Monoclinic Sr3CaPt2Cu2Al8 from first principles

Sr3CaPt2Cu2Al8 was modelled from Sr2PtCuAl4 (Amm2) by replacing 25% of the Sr by Ca in an ordered pattern.

The geometry is from r2SCAN (500 eV cutoff) under symmetry constraints. Values from the hybrid HSE06 and PBEsol follow a separate relaxation.

Computing times, on virtual CPUs of a shared AMD EPYC server
Method | k-points | One run
r2SCAN | 6×5×5 | 4 min on 1 CPU
PBEsol | 6×5×5 | 2.1 min on 1 CPU
r2SCAN+SOC | 6×5×5 | 2.6 min on 4 CPUs
HSE06 | 6×5×5 | 2.2 min on 8 CPUs
One run is the wall time to compute the 16-atom cell from scratch, at fixed geometry with those k-points, plus any analysis of its bands, orbitals and charges, which differs between methods.

HSE06 tends to make a metal's bands too wide and its moments too large, so a GGA is often nearer to measurement. The density of states is a broadened average over interpolated bands, and can be 20% or more from the value at the Fermi level itself.

Method | Formation energy (eV/atom) | Volume per atom (Å³) | Density of states within 0.4 eV of E_F (states/eV per atom)
r2SCAN | −0.610 | 21.42 | 0.40
HSE06 | −0.594 | 21.49 | 0.36
PBEsol | −0.550 | 20.78 | 0.43

It has no band gap in r2SCAN, and the states at the Fermi level are mainly Al p. It has none in HSE06 either.

At 0 K, the machine-learned potential PET-OMat-S finds no imaginary vibration in a supercell of 32 atoms. Its r2SCAN energy of mixing from Sr2PtCuAl4 and Ca2PtCuAl4 in the Amm2 structure is +7 meV/atom.

The crystal is monoclinic (Cm). Its primitive cell in POSCAR format:
Sr3CaPt2Cu2Al8
1.0
0 2.0968 5.6457
0 -8.3652 -0.0083
7.2605 -4.1826 -0.0041
Al Cu Ca Sr Pt
8 2 1 3 2
Direct
0.4528 0.2682 0.1898
0.4599 0.7694 0.1909
0.4599 0.9603 0.8091
0.4528 0.458 0.8102
0.7473 0.0306 0.3107
0.746 0.5305 0.3139
0.746 0.8444 0.6861
0.7473 0.3413 0.6893
0.6468 0.1627 0.4979
0.6468 0.6605 0.5021
0.9955 0.9998 0
0.003 0.5006 0
0.1932 0.8005 0.4952
0.1932 0.2957 0.5048
0.5318 0.1321 0
0.551 0.6388 0